Relaxed structures: Sr2ZnS3

Biaxial strain was applied to Sr2ZnS3 in the (001) plane. Positive strain is tensile. Indices refer to the conventional cell of the ordered crystal (Pnma). The atoms and the rest of the lattice relaxed, so that the only stress is the imposed one.

Sr2ZnS3 (Pnma), relaxed in PBE (VASP):
{"group": "Pnma", "cell": {"a": 8.536, "b": 4.094, "c": 16.509}, "sites": [["S", "4c", 0.0075, 0.75, 0.9009], ["S", "4c", 0.1258, 0.25, 0.5718], ["S", "4c", 0.1809, 0.75, 0.2744], ["Sr", "4c", 0.0804, 0.75, 0.7155], ["Sr", "4c", 0.243, 0.75, 0.4588], ["Zn", "4c", 0.1282, 0.75, 0.134]]}

Sr2ZnS3 (Pnma), -2.4% biaxial strain in the (001) plane, relaxed in PBE (VASP):
{"group": "Pnma", "cell": {"a": 8.331, "b": 3.996, "c": 16.858}, "sites": [["S", "4c", 0.0112, 0.75, 0.9011], ["S", "4c", 0.1218, 0.25, 0.5735], ["S", "4c", 0.1842, 0.75, 0.2728], ["Sr", "4c", 0.0777, 0.75, 0.7146], ["Sr", "4c", 0.2402, 0.75, 0.4597], ["Zn", "4c", 0.1269, 0.75, 0.1354]]}

Sr2ZnS3 (Pnma), -1.2% biaxial strain in the (001) plane, relaxed in PBE (VASP):
{"group": "Pnma", "cell": {"a": 8.433, "b": 4.045, "c": 16.67}, "sites": [["S", "4c", 0.0094, 0.75, 0.901], ["S", "4c", 0.1237, 0.25, 0.5726], ["S", "4c", 0.1823, 0.75, 0.2736], ["Sr", "4c", 0.0793, 0.75, 0.7152], ["Sr", "4c", 0.2412, 0.75, 0.459], ["Zn", "4c", 0.1276, 0.75, 0.1345]]}

Sr2ZnS3 (Pnma), +1.2% biaxial strain in the (001) plane, relaxed in PBE (VASP):
{"group": "Pnma", "cell": {"a": 8.638, "b": 4.143, "c": 16.359}, "sites": [["S", "4c", 0.0058, 0.75, 0.9006], ["S", "4c", 0.1284, 0.25, 0.5709], ["S", "4c", 0.1797, 0.75, 0.2752], ["Sr", "4c", 0.0813, 0.75, 0.7154], ["Sr", "4c", 0.2459, 0.75, 0.4589], ["Zn", "4c", 0.1286, 0.75, 0.1338]]}

Sr2ZnS3 (Pnma), +2.4% biaxial strain in the (001) plane, relaxed in PBE (VASP):
{"group": "Pnma", "cell": {"a": 8.741, "b": 4.192, "c": 16.22}, "sites": [["S", "4c", 0.0041, 0.75, 0.9], ["S", "4c", 0.1315, 0.25, 0.57], ["S", "4c", 0.1786, 0.75, 0.2762], ["Sr", "4c", 0.0818, 0.75, 0.7149], ["Sr", "4c", 0.2499, 0.25, 0.9593], ["Zn", "4c", 0.1292, 0.75, 0.1339]]}

Sr2ZnS3 (Pnma), +2.4% biaxial strain in the (001) plane, other dimensions held, relaxed in PBE (VASP):
{"group": "Pnma", "cell": {"a": 8.741, "b": 4.192, "c": 16.509}, "sites": [["S", "4c", 0.0053, 0.75, 0.8997], ["S", "4c", 0.1321, 0.25, 0.5708], ["S", "4c", 0.1774, 0.75, 0.2752], ["Sr", "4c", 0.0825, 0.75, 0.7159], ["Sr", "4c", 0.2487, 0.75, 0.4599], ["Zn", "4c", 0.1287, 0.75, 0.1345]]}
